Relaxed structures from a DFT study of Cr on In's site in ZnInGaO4 (R3m)

They can include metastable forms and reference structures, such as a clean host or a free molecule. Learned potentials proposed many of the starting structures, and made any amorphous part.

A periodic cell (CrGa9In8O36Zn9, charge +3), relaxed in r2SCAN:
63
Lattice="-4.966 -8.6013 0 4.966 -8.6013 0 -1.6553 -4.7785 8.5883" pbc="T T T"
Zn -4.96 -8.604 0.003
Zn 0.022 -11.482 0.132
Zn -3.3 -5.735 0.059
Zn -1.649 -2.877 0.052
O 0.013 -15.248 0.513
O -1.673 -12.437 0.523
O -3.271 -9.579 0.529
O 3.281 -9.592 0.51
O 0.003 -9.536 0.523
O 1.661 -6.694 0.539
O 1.701 -12.449 0.579
O -1.664 -6.687 0.566
O -0.007 -3.815 0.566
O 0 -17.2 2.337
O 0.008 -11.473 2.39
Ga -0.001 -15.33 2.522
Ga -1.65 -12.424 2.493
Ga 1.655 -12.422 2.547
Ga 0.002 -9.562 2.493
Ga -3.332 -9.543 2.505
Ga 3.347 -9.535 2.517
Ga -1.662 -6.695 2.542
Ga 1.667 -6.696 2.517
Ga 0.003 -3.812 2.541
O -1.629 -14.353 2.584
O 1.629 -14.351 2.605
O -3.307 -11.452 2.609
O 3.312 -11.435 2.61
O -1.666 -8.61 2.608
O 1.685 -8.617 2.586
O 0.005 -5.735 2.567
O -1.59 -12.396 4.441
O 0.008 -9.629 4.44
O -3.273 -15.314 4.529
O -4.977 -12.384 4.541
O 1.608 -12.397 4.472
O -3.52 -9.435 4.53
O -1.694 -6.701 4.541
O -1.418 -18.009 4.555
O -0.01 -15.57 4.558
In -1.643 -14.301 5.434
In -3.27 -11.456 5.406
In -1.643 -8.645 5.407
In 1.631 -8.632 5.432
In 1.64 -14.309 5.458
In 3.28 -11.465 5.457
In -0.002 -11.464 5.59
In -0.003 -5.73 5.61
Cr -0.031 -17.193 5.794
O -0.006 -13.453 6.549
O -1.351 -16.421 6.613
O -3.275 -13.341 6.56
O -1.717 -10.478 6.568
O 1.717 -10.469 6.551
O -4.96 -10.141 6.582
O -3.634 -7.842 6.576
O -0.015 -7.694 6.559
O -1.691 -4.756 6.6
Zn -3.311 -13.373 8.529
Zn 0.006 -13.384 8.538
Zn 1.661 -10.516 8.541
Zn -0.005 -7.648 8.529
Zn -1.659 -10.51 8.565

A periodic cell (CrGa9In8O36Zn9, charge +1, atomic moments summing to 1.8 μB), relaxed in r2SCAN:
63
Lattice="-4.966 -8.6013 0 4.966 -8.6013 0 -1.6553 -4.7785 8.5883" pbc="T T T"
Zn 0.003 -0.018 0.013
O 0.02 -15.263 0.514
O -1.655 -12.442 0.546
O -3.275 -9.588 0.535
O 0.003 -9.571 0.547
O 3.284 -9.615 0.516
O 1.667 -12.449 0.599
O -1.69 -6.686 0.558
O 1.659 -6.706 0.553
O -0.033 -3.817 0.559
O 0.004 -17.216 2.343
Ga 0.005 -15.331 2.499
Ga -1.646 -12.438 2.516
Ga 1.649 -12.433 2.546
O 0 -11.478 2.508
Ga -3.319 -9.563 2.509
Ga 0.01 -9.572 2.516
Ga 3.339 -9.56 2.502
O 1.685 -8.624 2.549
Ga -1.672 -6.7 2.534
Ga 1.659 -6.703 2.531
O -0.007 -5.742 2.518
Ga -0.011 -3.821 2.534
O -1.63 -14.364 2.551
O 1.627 -14.359 2.608
O -3.309 -11.476 2.551
O 3.305 -11.452 2.611
O -1.656 -8.615 2.555
O -1.453 -18.022 4.508
O -0.026 -15.554 4.509
O -3.316 -15.297 4.499
O -4.97 -12.415 4.515
O -1.642 -12.445 4.475
O 1.646 -12.432 4.493
O 0.015 -9.573 4.476
O -3.46 -9.482 4.485
O -1.672 -6.703 4.516
Cr 0.006 -17.217 5.543
In -1.651 -14.372 5.53
In 1.646 -14.36 5.516
In -3.303 -11.453 5.501
In -0.002 -11.478 5.544
In 3.316 -11.459 5.509
In -1.675 -8.628 5.501
In 1.681 -8.6 5.529
In -0.008 -5.74 5.586
O -4.946 -10.27 6.534
O -3.515 -7.797 6.536
O -1.498 -16.347 6.569
O -3.301 -13.366 6.598
O 0.007 -13.434 6.569
O -1.675 -10.511 6.595
O 1.694 -10.506 6.567
O -0.015 -7.676 6.6
O -1.672 -4.774 6.619
Zn -0.005 -19.091 8.525
Zn 1.618 -16.282 8.525
Zn -1.633 -16.275 8.562
Zn -3.304 -13.383 8.566
Zn 0.001 -13.401 8.553
Zn -1.666 -10.522 8.585
Zn 1.659 -10.524 8.551
Zn -0.007 -7.669 8.569

A periodic cell (CrGa9In8O36Zn9, charge -1, atomic moments summing to 3.4 μB), relaxed in r2SCAN:
63
Lattice="-4.966 -8.6013 0 4.966 -8.6013 0 -1.6553 -4.7785 8.5883" pbc="T T T"
Zn -4.965 -8.603 0.02
Zn -0.005 -5.733 0.002
O 0.022 -15.257 0.535
O -1.643 -12.422 0.548
O -3.284 -9.574 0.542
O 0.004 -9.571 0.548
O 3.292 -9.594 0.536
O 1.673 -12.435 0.59
O -1.678 -6.684 0.555
O 1.664 -6.697 0.552
O -0.017 -3.808 0.555
O 0 -17.201 2.371
Ga 0.006 -15.308 2.53
O -1.641 -14.34 2.525
Ga -1.647 -12.422 2.523
Ga 1.658 -12.424 2.546
O -3.308 -11.462 2.532
O 0.004 -11.47 2.517
Ga 0.003 -9.564 2.523
Ga 3.329 -9.552 2.531
Ga -3.322 -9.549 2.529
O -1.658 -8.605 2.531
O 1.667 -8.611 2.527
Ga -1.664 -6.688 2.532
Ga 1.66 -6.692 2.53
O -0.001 -5.732 2.491
Ga -0.005 -3.815 2.532
O 1.643 -14.341 2.577
O 3.31 -11.454 2.577
O -1.527 -18.076 4.495
O -0.007 -15.442 4.494
O -3.314 -15.288 4.489
O -4.961 -12.432 4.495
O -1.654 -12.425 4.48
O 1.654 -12.422 4.497
O 0.002 -9.557 4.48
O -3.435 -9.484 4.487
O -1.645 -6.689 4.495
Cr -0.002 -17.2 5.532
In -1.638 -14.364 5.538
In 1.64 -14.362 5.536
In -3.323 -11.44 5.533
In 3.327 -11.44 5.536
In -1.686 -8.604 5.534
In 1.69 -8.6 5.537
In -0.001 -11.467 5.558
In -0.002 -5.732 5.587
O -1.524 -16.322 6.569
O -3.295 -13.369 6.61
O -0.004 -13.395 6.596
O -1.67 -10.503 6.61
O 1.666 -10.5 6.596
O -4.961 -10.36 6.551
O -3.439 -7.725 6.552
O 0 -7.663 6.609
O -1.667 -4.77 6.627
Zn 0.002 -19.089 8.516
Zn -1.623 -16.268 8.545
Zn 1.633 -16.262 8.517
Zn -3.304 -13.38 8.576
Zn 0.004 -13.393 8.567
Zn 1.666 -10.512 8.568
Zn 0.002 -7.654 8.575

A periodic cell (CrGa9In8O36Zn9, atomic moments summing to 2.7 μB), relaxed in r2SCAN:
63
Lattice="-4.966 -8.6013 0 4.966 -8.6013 0 -1.6553 -4.7785 8.5883" pbc="T T T"
Zn -0.004 -0.012 0.018
O 0.017 -15.268 0.536
O -1.649 -12.433 0.549
O -3.288 -9.586 0.541
O -0.002 -9.581 0.549
O 3.286 -9.604 0.535
O 1.668 -12.446 0.589
O -1.682 -6.699 0.556
O 1.66 -6.707 0.551
O -0.02 -3.821 0.555
O -0.001 -17.213 2.373
Ga 0.004 -15.318 2.528
O -1.644 -14.351 2.528
Ga -1.649 -12.432 2.52
Ga 1.656 -12.436 2.542
O -3.31 -11.475 2.533
O 0.003 -11.48 2.516
Ga -3.325 -9.562 2.525
Ga 0.001 -9.574 2.521
Ga 3.327 -9.564 2.527
O -1.661 -8.617 2.533
O 1.666 -8.621 2.528
Ga -1.667 -6.7 2.529
Ga 1.658 -6.703 2.526
O -0.003 -5.746 2.49
Ga -0.008 -3.828 2.528
O 1.643 -14.352 2.576
O 3.309 -11.467 2.575
O -1.528 -18.087 4.491
O -0.006 -15.45 4.492
O -3.315 -15.299 4.485
O -4.961 -12.444 4.49
O -1.654 -12.434 4.477
O 1.654 -12.433 4.495
O 0.001 -9.566 4.477
O -3.434 -9.496 4.484
O -1.644 -6.7 4.491
Cr -0.001 -17.211 5.529
In -1.636 -14.374 5.528
In 1.64 -14.373 5.528
In -3.323 -11.447 5.526
In 3.327 -11.448 5.528
In -1.687 -8.615 5.526
In 1.691 -8.614 5.528
In -0.001 -11.475 5.551
In -0.003 -5.742 5.577
O -4.961 -10.379 6.55
O -3.432 -7.73 6.549
O -1.532 -16.326 6.565
O -3.296 -13.381 6.601
O -0.004 -13.402 6.59
O -1.669 -10.514 6.605
O 1.665 -10.511 6.591
O 0.001 -7.672 6.601
O -1.667 -4.779 6.621
Zn -1.628 -16.28 8.543
Zn -4.968 -10.499 8.515
Zn -3.337 -7.673 8.515
Zn -3.309 -13.393 8.569
Zn -0.002 -13.403 8.563
Zn -1.666 -10.525 8.587
Zn 1.663 -10.523 8.564
Zn -0.003 -7.665 8.569

A periodic cell (CrGa9In8O36Zn9, charge +2, atomic moments summing to 0.9 μB), relaxed in r2SCAN:
63
Lattice="-4.966 -8.6013 0 4.966 -8.6013 0 -1.6553 -4.7785 8.5883" pbc="T T T"
Zn -4.966 -8.606 0.018
Zn 0.037 -11.494 0.125
O 0.026 -15.243 0.517
O -1.66 -12.435 0.535
O -3.277 -9.58 0.532
O 0.003 -9.553 0.532
O 3.279 -9.606 0.517
O 1.676 -6.706 0.549
O 1.693 -12.455 0.599
O -1.665 -6.69 0.572
O -0.006 -3.823 0.57
O -0.009 -17.199 2.337
O 0.012 -11.478 2.434
Ga 0.015 -15.323 2.514
Ga -1.652 -12.418 2.508
Ga -0.005 -9.567 2.507
Ga 3.344 -9.556 2.518
Ga -3.337 -9.544 2.512
Ga -1.656 -6.7 2.545
Ga 1.679 -6.706 2.522
O 0.021 -5.75 2.549
Ga 0.006 -3.822 2.544
O 1.642 -14.354 2.62
O -1.622 -14.348 2.587
Ga 1.665 -12.432 2.565
O -3.308 -11.454 2.575
O 3.318 -11.452 2.603
O -1.668 -8.615 2.575
O 1.679 -8.627 2.585
O -1.451 -18.048 4.536
O 0.005 -15.535 4.542
O -3.258 -15.324 4.531
O -4.958 -12.417 4.526
O -1.623 -12.384 4.455
O 1.634 -12.409 4.501
O -0.02 -9.611 4.454
O -3.52 -9.436 4.502
O -1.658 -6.705 4.529
In -1.636 -14.294 5.439
In 1.628 -8.643 5.439
In 1.649 -14.351 5.502
In 3.322 -11.455 5.509
In -3.304 -11.431 5.47
In -1.682 -8.629 5.47
In -0.003 -11.468 5.582
In 0.004 -5.739 5.603
Cr -0.055 -17.169 5.697
O -1.348 -16.433 6.593
O -3.274 -13.358 6.575
O -0.017 -13.441 6.562
O -1.698 -10.489 6.59
O 1.696 -10.471 6.565
O -4.94 -10.231 6.562
O -3.548 -7.811 6.565
O 0 -7.691 6.577
O -1.678 -4.767 6.619
Zn -3.31 -13.376 8.545
Zn 0.006 -13.396 8.545
Zn 1.669 -10.515 8.547
Zn -0.006 -7.654 8.546
Zn -4.942 -10.5 8.566
Zn -1.655 -10.518 8.584
Zn -3.315 -7.678 8.576

A periodic cell (CrGa9In8O36Zn9, charge +3), relaxed in HSE06:
63
Lattice="-4.966 -8.6013 0 4.966 -8.6013 0 -1.6553 -4.7785 8.5883" pbc="T T T"
Zn 1.659 -14.349 0.161
Zn 0.001 -11.469 0.196
Zn 3.324 -11.465 0.154
O 0.001 -15.266 0.531
O -1.674 -12.441 0.526
O -3.282 -9.574 0.522
O 3.289 -9.571 0.529
O 0.006 -9.533 0.525
O 1.656 -6.691 0.55
O 1.686 -12.441 0.588
O -1.651 -6.685 0.573
O -0.002 -3.829 0.573
O 0.008 -17.207 2.381
O 0 -11.468 2.401
Ga -0.008 -15.34 2.538
Ga -1.657 -12.429 2.48
Ga 1.647 -12.418 2.543
Ga 0.004 -9.553 2.48
Ga -3.327 -9.547 2.501
Ga 3.351 -9.526 2.535
Ga -1.648 -6.702 2.545
Ga 1.668 -6.697 2.511
Ga 0.014 -3.822 2.545
O -1.632 -14.355 2.592
O 1.634 -14.358 2.581
O -3.308 -11.456 2.587
O 3.32 -11.437 2.584
O -1.664 -8.609 2.587
O 1.685 -8.612 2.594
O 0.01 -5.739 2.601
O -1.588 -12.387 4.421
O 1.603 -12.395 4.449
O 0.001 -9.632 4.421
O -3.267 -15.318 4.539
O -4.975 -12.372 4.543
O -3.465 -9.469 4.536
O -1.702 -6.708 4.542
O -1.461 -18.037 4.574
O -0.008 -15.512 4.57
In -1.635 -14.282 5.392
In 1.629 -14.298 5.429
In -3.253 -11.46 5.386
In 3.263 -11.465 5.429
In -1.635 -8.655 5.387
In 1.618 -8.647 5.392
In -0.004 -11.463 5.592
In -0.003 -5.732 5.607
Cr -0.024 -17.192 5.877
O -0.007 -13.433 6.534
O -3.27 -13.34 6.538
O 1.701 -10.478 6.535
O -0.013 -7.699 6.538
O -1.302 -16.449 6.603
O -1.701 -10.486 6.552
O -4.962 -10.096 6.575
O -3.668 -7.858 6.568
O -1.699 -4.752 6.565
Zn -3.313 -13.369 8.515
Zn 0.01 -13.378 8.528
Zn 1.658 -10.522 8.53
Zn -0.011 -7.649 8.515
Zn -1.656 -10.512 8.55
Zn -1.653 -4.779 8.563

A periodic cell (CrGa9In8O36Zn9, charge +2, net moment 1 μB), relaxed in HSE06:
63
Lattice="-4.966 -8.6013 0 4.966 -8.6013 0 -1.6553 -4.7785 8.5883" pbc="T T T"
Zn 4.963 -8.603 0
Zn -1.659 -2.901 0.003
Zn 0.031 -11.49 0.199
O 0.021 -15.251 0.525
O -1.66 -12.436 0.541
O -3.288 -9.574 0.534
O 0.005 -9.554 0.539
O 3.284 -9.6 0.525
O 1.688 -12.447 0.619
O -1.654 -6.684 0.576
O 1.674 -6.705 0.557
O -0.007 -3.832 0.576
O -0.011 -17.199 2.363
Ga 0.01 -15.327 2.512
Ga -1.66 -12.418 2.503
O 0.008 -11.476 2.463
Ga -0.01 -9.56 2.502
Ga 3.345 -9.552 2.516
Ga -3.338 -9.544 2.514
Ga -1.652 -6.701 2.544
Ga 1.681 -6.707 2.519
Ga 0.009 -3.824 2.545
O 1.641 -14.362 2.605
O -1.625 -14.349 2.593
Ga 1.669 -12.435 2.571
O -3.312 -11.456 2.554
O 3.324 -11.447 2.602
O -1.668 -8.611 2.553
O 1.678 -8.625 2.592
O 0.027 -5.753 2.581
O -1.637 -12.368 4.444
O -0.041 -9.605 4.443
O -4.958 -12.411 4.532
O 1.638 -12.415 4.497
O -3.498 -9.451 4.501
O -1.665 -6.708 4.533
O -1.462 -18.044 4.559
O -0.003 -15.523 4.562
O -3.239 -15.335 4.553
In -1.634 -14.257 5.398
In 1.597 -8.663 5.398
In 1.641 -14.355 5.499
In -3.31 -11.415 5.472
In 3.32 -11.448 5.502
In -1.702 -8.633 5.471
In -0.003 -11.469 5.562
In 0.002 -5.737 5.604
Cr -0.06 -17.166 5.727
O -0.024 -13.435 6.544
O 1.688 -10.468 6.545
O -1.254 -16.485 6.601
O -3.271 -13.359 6.561
O -1.68 -10.5 6.57
O -4.925 -10.227 6.553
O -3.543 -7.828 6.553
O 0.001 -7.692 6.561
O -1.682 -4.765 6.594
Zn -3.315 -13.371 8.543
Zn 0.008 -13.394 8.539
Zn 1.668 -10.517 8.539
Zn -0.012 -7.651 8.543
Zn -4.942 -10.497 8.585
Zn -1.652 -10.518 8.571

A periodic cell (CrGa9In8O36Zn9, charge +1, net moment 2 μB), relaxed in HSE06:
63
Lattice="-4.966 -8.6013 0 4.966 -8.6013 0 -1.6553 -4.7785 8.5883" pbc="T T T"
Zn 0.006 -0.016 0.001
O 0.021 -15.268 0.516
O -3.28 -9.586 0.542
O 3.291 -9.606 0.517
O -1.653 -12.442 0.552
O 1.665 -12.442 0.604
O 0.005 -9.569 0.552
O -1.686 -6.684 0.56
O 1.657 -6.703 0.556
O -0.03 -3.817 0.561
O 0.005 -17.217 2.357
Ga 0.004 -15.333 2.498
Ga -1.647 -12.442 2.518
Ga 1.65 -12.433 2.543
O -0.002 -11.479 2.514
Ga -3.319 -9.563 2.51
Ga 0.008 -9.573 2.518
Ga 3.338 -9.558 2.499
Ga -1.67 -6.7 2.532
Ga 1.662 -6.706 2.532
O -0.005 -5.743 2.532
Ga -0.008 -3.822 2.532
O -1.629 -14.367 2.555
O 1.628 -14.362 2.604
O -3.309 -11.476 2.555
O 3.309 -11.45 2.605
O -1.658 -8.615 2.557
O 1.685 -8.625 2.554
O -1.451 -18.024 4.515
O -0.027 -15.556 4.516
O -3.311 -15.303 4.503
O -4.971 -12.414 4.517
O -1.648 -12.447 4.478
O 1.651 -12.435 4.489
O 0.013 -9.57 4.478
O -3.461 -9.482 4.492
O -1.677 -6.707 4.517
Cr 0.003 -17.216 5.542
In -1.65 -14.376 5.532
In 1.641 -14.364 5.516
In -3.307 -11.455 5.503
In -0.002 -11.479 5.532
In 3.317 -11.459 5.512
In -1.675 -8.628 5.503
In 1.683 -8.604 5.532
In -0.004 -5.743 5.584
O -4.945 -10.262 6.526
O -3.524 -7.802 6.526
O -1.502 -16.347 6.56
O -3.3 -13.369 6.591
O 0.006 -13.429 6.558
O -1.674 -10.513 6.579
O 1.691 -10.511 6.557
O -0.014 -7.676 6.592
O -1.672 -4.778 6.599
Zn -0.004 -19.083 8.532
Zn 1.617 -16.278 8.531
Zn -1.634 -16.272 8.563
Zn -3.306 -13.383 8.568
Zn 0.001 -13.399 8.553
Zn -1.667 -10.518 8.581
Zn 1.661 -10.523 8.552
Zn -0.005 -7.666 8.569

A periodic cell (CrGa9In8O36Zn9, net moment 3 μB), relaxed in HSE06:
63
Lattice="-4.966 -8.6013 0 4.966 -8.6013 0 -1.6553 -4.7785 8.5883" pbc="T T T"
Zn -0.004 -0.01 0.01
O 0.015 -15.271 0.542
O 3.291 -9.599 0.542
O -1.648 -12.432 0.552
O 1.664 -12.442 0.585
O -3.293 -9.58 0.551
O -0.001 -9.577 0.553
O -1.678 -6.695 0.556
O 1.659 -6.704 0.553
O -0.017 -3.819 0.556
O -0.002 -17.213 2.392
Ga 0.005 -15.316 2.53
O -1.643 -14.352 2.535
Ga -1.649 -12.434 2.52
Ga 1.658 -12.437 2.534
O -3.308 -11.474 2.539
O 0.004 -11.483 2.52
Ga -3.323 -9.561 2.53
Ga 0.002 -9.575 2.521
Ga 3.325 -9.566 2.53
O -1.658 -8.617 2.539
O 1.665 -8.62 2.536
Ga -1.662 -6.702 2.525
Ga 1.66 -6.704 2.525
O 0.001 -5.746 2.5
Ga -0.003 -3.828 2.525
O 1.648 -14.354 2.575
O 3.313 -11.469 2.574
O -1.536 -18.093 4.496
O -0.008 -15.445 4.495
O -3.312 -15.302 4.483
O -4.963 -12.443 4.488
O -1.656 -12.437 4.476
O 1.657 -12.437 4.488
O 0 -9.569 4.477
O -3.43 -9.501 4.491
O -1.649 -6.701 4.489
Cr -0.003 -17.212 5.533
In -1.642 -14.373 5.534
In 1.64 -14.373 5.534
In -3.323 -11.455 5.531
In -0.002 -11.48 5.547
In 3.327 -11.455 5.534
In -1.683 -8.614 5.532
In 1.684 -8.609 5.534
In -0.001 -5.745 5.579
O -4.962 -10.388 6.541
O -3.427 -7.728 6.541
O -1.541 -16.324 6.553
O -3.299 -13.383 6.594
O -0.005 -13.404 6.581
O -1.669 -10.515 6.589
O 1.664 -10.512 6.579
O -0.002 -7.67 6.594
O -1.667 -4.783 6.605
Zn -0.004 -19.099 8.516
Zn -1.632 -16.273 8.538
Zn 1.629 -16.27 8.516
Zn -3.311 -13.391 8.568
Zn 0 -13.401 8.563
Zn -1.665 -10.52 8.581
Zn 1.663 -10.521 8.562
Zn -0.001 -7.659 8.569

A periodic cell (CrGa9In8O36Zn9, charge +3), relaxed in DD-RSH-CAM:
63
Lattice="-4.966 -8.6013 0 4.966 -8.6013 0 -1.6553 -4.7785 8.5883" pbc="T T T"
Zn 1.659 -14.349 0.218
Zn 0.001 -11.469 0.239
Zn 3.324 -11.465 0.212
O -0.005 -15.269 0.547
O -1.675 -12.444 0.538
O -3.282 -9.574 0.529
O 3.29 -9.565 0.546
O 0.007 -9.53 0.54
O 1.684 -12.44 0.608
O -1.646 -6.688 0.587
O 1.657 -6.691 0.561
O 0.002 -3.831 0.587
O 0.011 -17.208 2.396
O -0.003 -11.466 2.4
Ga -0.012 -15.342 2.544
Ga -1.66 -12.431 2.484
Ga -3.326 -9.548 2.503
Ga 0.004 -9.549 2.485
Ga 3.351 -9.52 2.541
Ga 1.668 -6.697 2.515
O -1.637 -14.355 2.595
O 1.636 -14.359 2.566
Ga 1.646 -12.418 2.551
O -3.308 -11.459 2.581
O 3.322 -11.438 2.569
O -1.662 -8.608 2.582
O 1.683 -8.609 2.599
Ga -1.644 -6.705 2.553
O 0.011 -5.74 2.607
Ga 0.019 -3.823 2.552
O -1.589 -12.386 4.415
O 1.607 -12.396 4.443
O 0 -9.634 4.418
O -3.261 -15.319 4.544
O -4.975 -12.364 4.543
O -3.448 -9.48 4.522
O -1.712 -6.711 4.542
O -1.474 -18.045 4.562
O -0.008 -15.497 4.557
In -1.629 -14.269 5.373
In 1.622 -14.29 5.418
In -3.242 -11.457 5.372
In 3.255 -11.465 5.418
In -1.633 -8.665 5.372
In 1.612 -8.654 5.373
In -0.007 -11.466 5.581
In -0.004 -5.732 5.595
Cr -0.024 -17.192 5.866
O -0.006 -13.426 6.524
O -3.271 -13.339 6.522
O -1.694 -10.489 6.543
O 1.693 -10.483 6.522
O -4.963 -10.07 6.542
O -3.692 -7.869 6.535
O -0.016 -7.699 6.522
O -1.277 -16.463 6.573
O -1.699 -4.754 6.552
Zn -3.31 -13.369 8.518
Zn 0.009 -13.378 8.531
Zn 1.658 -10.522 8.531
Zn -0.009 -7.651 8.518
Zn -1.656 -10.512 8.555
Zn -1.654 -4.779 8.572

A periodic cell (CrGa9In8O36Zn9, charge +2, net moment 1 μB), relaxed in DD-RSH-CAM:
63
Lattice="-4.966 -8.6013 0 4.966 -8.6013 0 -1.6553 -4.7785 8.5883" pbc="T T T"
Zn 4.961 -8.601 0.001
Zn 0.034 -11.497 0.233
O 0.011 -15.257 0.542
O -3.293 -9.573 0.531
O 3.283 -9.586 0.542
O -1.665 -12.446 0.57
O 0.008 -9.548 0.565
O -1.672 -6.681 0.577
O 1.669 -6.703 0.564
O -0.016 -3.817 0.579
O 1.705 -12.454 0.655
O -0.002 -17.207 2.396
Ga 0.001 -15.327 2.512
Ga -1.668 -12.423 2.514
O -3.314 -11.451 2.549
O 0.004 -11.476 2.451
Ga -0.015 -9.555 2.508
Ga -3.329 -9.55 2.487
Ga 3.338 -9.543 2.512
O -1.675 -8.609 2.542
Ga -1.665 -6.699 2.542
Ga 1.665 -6.699 2.514
Ga 0.002 -3.812 2.544
O -1.634 -14.352 2.607
O 1.629 -14.367 2.625
Ga 1.674 -12.437 2.579
O 3.323 -11.431 2.625
O 1.672 -8.619 2.606
O 0.009 -5.741 2.555
O -1.641 -12.374 4.448
O -0.051 -9.606 4.443
O -3.277 -15.316 4.523
O -4.963 -12.407 4.526
O 1.639 -12.415 4.496
O -3.465 -9.469 4.499
O -1.668 -6.706 4.526
O -1.473 -17.989 4.569
O -0.047 -15.543 4.56
In -1.648 -14.279 5.377
In 1.59 -8.648 5.362
In 1.648 -14.352 5.497
In -3.306 -11.452 5.506
In 3.32 -11.451 5.499
In -1.672 -8.62 5.507
Cr 0.1 -17.254 5.566
In -0.001 -11.474 5.561
In -0.001 -5.736 5.586
O -0.018 -13.448 6.526
O 1.698 -10.465 6.526
O -4.919 -10.256 6.519
O -3.502 -7.813 6.52
O -3.271 -13.376 6.556
O -1.671 -10.509 6.571
O 0.015 -7.69 6.555
O -1.676 -4.767 6.582
O -1.262 -16.439 6.713
Zn 0 -13.394 8.537
Zn 1.663 -10.514 8.537
Zn 0.007 -19.084 8.578
Zn 1.634 -16.27 8.582
Zn -3.308 -13.374 8.553
Zn -1.666 -10.51 8.585
Zn -0.004 -7.657 8.553

A periodic cell (CrGa9In8O36Zn9, charge +1, net moment 2 μB), relaxed in DD-RSH-CAM:
63
Lattice="-4.966 -8.6013 0 4.966 -8.6013 0 -1.6553 -4.7785 8.5883" pbc="T T T"
Zn 0.006 -0.015 0.006
O 0.022 -15.269 0.527
O 3.292 -9.603 0.527
O -1.651 -12.442 0.564
O 1.665 -12.44 0.618
O -3.283 -9.585 0.551
O 0.006 -9.569 0.563
O -1.682 -6.686 0.573
O 1.659 -6.703 0.567
O -0.027 -3.819 0.573
O 0.003 -17.217 2.362
Ga 0.004 -15.335 2.5
Ga -1.647 -12.441 2.522
Ga 1.65 -12.433 2.548
O -0.002 -11.479 2.517
Ga -3.323 -9.562 2.51
Ga 0.007 -9.573 2.522
Ga 3.339 -9.557 2.5
Ga -1.669 -6.702 2.537
Ga 1.665 -6.707 2.536
O -0.002 -5.744 2.537
Ga -0.006 -3.822 2.537
O -1.628 -14.368 2.554
O 1.629 -14.363 2.6
O -3.309 -11.473 2.553
O 3.311 -11.45 2.601
O -1.661 -8.616 2.554
O 1.685 -8.627 2.553
O -1.449 -18.029 4.515
O -0.02 -15.559 4.516
O -3.303 -15.308 4.505
O -4.969 -12.413 4.516
O -1.652 -12.446 4.476
O 1.652 -12.436 4.489
O 0.009 -9.568 4.476
O -3.473 -9.476 4.49
O -1.677 -6.71 4.517
Cr -0.001 -17.214 5.531
In -1.648 -14.374 5.527
In 1.641 -14.365 5.512
In -3.309 -11.454 5.496
In -0.005 -11.478 5.521
In 3.318 -11.458 5.507
In -1.678 -8.626 5.498
In 1.682 -8.607 5.526
In -0.003 -5.744 5.574
O -1.493 -16.353 6.546
O 0.003 -13.426 6.545
O 1.687 -10.511 6.544
O -4.952 -10.252 6.517
O -3.532 -7.801 6.517
O -3.302 -13.37 6.581
O -1.679 -10.511 6.563
O -0.012 -7.674 6.582
O -1.67 -4.78 6.586
Zn -0.001 -19.079 8.542
Zn 1.616 -16.28 8.54
Zn -1.631 -16.273 8.571
Zn -3.306 -13.385 8.573
Zn 0.002 -13.399 8.556
Zn -1.666 -10.518 8.585
Zn 1.663 -10.522 8.555
Zn -0.003 -7.665 8.574

A periodic cell (CrGa9In8O36Zn9, net moment 3 μB), relaxed in DD-RSH-CAM:
63
Lattice="-4.966 -8.6013 0 4.966 -8.6013 0 -1.6553 -4.7785 8.5883" pbc="T T T"
Zn -0.003 -0.01 0.017
O 0.014 -15.271 0.552
O -1.649 -12.433 0.565
O 1.664 -12.442 0.595
O -3.292 -9.579 0.563
O 0 -9.575 0.565
O 3.291 -9.597 0.553
O -1.676 -6.695 0.567
O 1.659 -6.704 0.564
O -0.015 -3.819 0.567
O -0.002 -17.213 2.397
Ga 0.006 -15.316 2.533
O -1.643 -14.352 2.533
Ga -1.649 -12.434 2.525
Ga 1.658 -12.437 2.537
O -3.308 -11.473 2.537
O 0.003 -11.483 2.521
Ga -3.323 -9.56 2.533
Ga 0.002 -9.576 2.526
Ga 3.325 -9.566 2.533
O -1.658 -8.617 2.538
O 1.665 -8.62 2.534
Ga -1.661 -6.702 2.53
Ga 1.66 -6.704 2.529
O 0.001 -5.746 2.5
Ga -0.003 -3.828 2.53
O 1.649 -14.354 2.572
O 3.314 -11.47 2.572
O -1.541 -18.096 4.494
O -0.008 -15.44 4.492
O -3.31 -15.303 4.482
O -4.964 -12.441 4.489
O -1.657 -12.437 4.476
O 1.657 -12.437 4.486
O 0 -9.569 4.477
O -3.425 -9.503 4.489
O -1.651 -6.701 4.489
Cr -0.004 -17.212 5.526
In -1.644 -14.373 5.526
In 1.64 -14.372 5.525
In -3.324 -11.458 5.523
In -0.002 -11.482 5.536
In 3.326 -11.457 5.525
In -1.682 -8.612 5.523
In 1.683 -8.607 5.526
In 0 -5.745 5.567
O -1.547 -16.321 6.546
O -4.963 -10.393 6.533
O -3.423 -7.725 6.534
O -3.302 -13.384 6.585
O -0.005 -13.405 6.569
O -1.67 -10.515 6.576
O 1.664 -10.512 6.567
O -0.002 -7.667 6.585
O -1.664 -4.786 6.595
Zn -0.003 -19.099 8.523
Zn -1.633 -16.272 8.546
Zn 1.63 -16.27 8.523
Zn -3.311 -13.392 8.573
Zn 0.001 -13.401 8.566
Zn -1.664 -10.52 8.584
Zn 1.663 -10.521 8.565
Zn 0 -7.658 8.573
